Crystal record: K4FeNi3F12 (Cmmm)

The starting structure is that of K4MgCu3F12 (Cmmm), with Cu replaced by Ni, and Mg replaced by Fe.

Method
VASP relaxed the atoms and the lattice in PBE+U, with PBE PAW potentials (F, K_sv, Fe_pv, Ni_pv), a 520 eV cutoff, Gaussian smearing of 0.05 eV, U = 5.3 eV on Fe d, U = 6.2 eV on Ni d and 3×3×6 k-points along the computed cell's own vectors. r2SCAN was run once at that geometry, with no U, from the same starting spins. The spins are collinear and spin–orbit coupling is left out, so no moment has an orbital part. An atom's moment is the part within a sphere round it, so the atoms' moments needn't add up to the cell's. In a test, such moments on V to Ni lay typically 0.2 to 0.4 μB from measured ordered moments. In a test, a search of spin orders like the one below ended with antiparallel spins for three in four known antiferromagnets, and with parallel ones for seven in eight ferromagnets.

Computing times, on virtual CPUs of a shared Intel Xeon server
Method | k-points | Work | Runs | Total CPU time
PBE+U (VASP) | 3×3×6 | 1 cell of 20 atoms, relaxed | 7 | 4.5 h
r2SCAN (VASP) | 3×3×6 | 1 cell of 20 atoms, fixed geometry | 1 | 89 min
A total includes any relaxation, mostly from another method's geometry, and further runs for band edges, spin states, other properties or references, whose cells and meshes can differ.

The PBE+U formation energy is against the pure elements, each relaxed by the same method but with no U on Fe or Ni. It includes the fitted corrections of Wang et al. (2021) that the Materials Project uses: −0.462 eV for each F, −2.256 eV for each Fe and −2.541 eV for each Ni. In a test on known compounds, such values lay typically 0.05 eV per atom from measured enthalpies, and over 0.18 in one case of ten. It doesn't show whether the crystal is stable against other compounds.

Results
Net spin moment of the 20-atom cell: PBE+U gives 2.00 μB, r2SCAN gives 1.89 μB
Formation energy: PBE+U gives −2.702 eV/atom
Volume: PBE+U gives 13.76 Å³ per atom

In PBE+U the state given has antiparallel spins that don't cancel, and a gap at the computed k-points. Its spins started with sizes of 5 μB on Fe and 3 μB on Ni. The crystal was first relaxed from a start with parallel spins, and two other patterns of signs were then tried at that geometry. The lower lay 13 meV per atom of Fe or Ni below the first state, so it was relaxed in its turn and is the one given. The first had parallel spins, with a net moment of 10.00 μB for this cell. An order that wasn't tried may lie lower. The relaxation kept the symmetry of the atoms and their starting spins. Any distortions of under 0.02 Å were then averaged out.

Structure
The crystal is orthorhombic (Cmmm). Its 20-atom cell in extended XYZ format, in Å:
20
Lattice="4.1088 -8.1436 0 4.1088 8.1436 0 0 0 4.1125" pbc="T T T"
F 2.109 0 0
F 2.054 4.072 0
F 6.108 0 0
F 2.054 -4.072 0
F 4.109 -2.046 0
F 4.109 2.046 0
F 4.109 6.088 0
F 4.109 -6.088 0
F 4.109 0 2.056
F 4.109 4.075 2.056
F 0 0 2.056
F 4.109 -4.075 2.056
K 6.134 -2.04 2.056
K 6.134 2.04 2.056
K 2.083 -2.04 2.056
K 2.083 2.04 2.056
Fe 0 0 0
Ni 4.109 -4.068 0
Ni 4.109 0 0
Ni 4.109 4.068 0

Spin moments in μB, in the same order of atoms:
PBE+U: 0.01 0.04 0.01 0.04 0.04 0.04 0.00 0.00 0.04 0.04 −0.03 0.04 0.00 0.00 0.00 0.00 −3.77 1.86 1.85 1.86
r2SCAN: 0.01 0.06 0.01 0.06 0.06 0.06 −0.01 −0.01 0.06 0.06 −0.06 0.06 0.00 0.00 0.00 0.00 −3.71 1.76 1.77 1.76